Relaxed structures: PtSe2

In a sheet of PtSe2, every Pt atom was replaced by Ti, Nb or Sn. Each began in the structure of PtSe2, and the atoms and the in-plane lattice relaxed within its symmetry.

A sheet of NbSe2, relaxed in PBEsol (VASP):
3
Lattice="3.4205 0 0 -1.7103 2.9623 0 0 0 15.6556" pbc="T T F"
Se 0 1.975 6.156
Nb 0 0 7.828
Se 1.71 0.987 9.5

A sheet of SnSe2, held on the lattice of PtSe2, relaxed in PBEsol (VASP):
3
Lattice="3.7005 0 0 -1.8502 3.2047 0 0 0 15.6281" pbc="T T F"
Se 0 2.136 6.191
Sn 0 0 7.814
Se 1.85 1.068 9.437
